Relaxed structures: Ni2GeSi

Films of Ni2GeSi with (010) faces were cut to different thicknesses. Each has the bulk's composition, and bare surfaces. Indices refer to the conventional cell of the ordered crystal (Pmc21). The in-plane lattice was held at the bulk's, and all atoms relaxed.

The (010) surface of Ni2GeSi (Pmc21), 5.6 Å film, relaxed in LDA (VASP):
8
Lattice="5.1828 0 0 0 3.3626 0 0 0 17.8714" pbc="T T F"
Ni 2.726 0 6.887
Ge 4.277 1.681 6.969
Si 0.883 0 8.09
Ni 2.48 1.681 8.627
Ni 5.071 1.681 9.245
Si 3.474 0 9.781
Ge 1.685 1.681 10.902
Ni 0.135 0 10.985
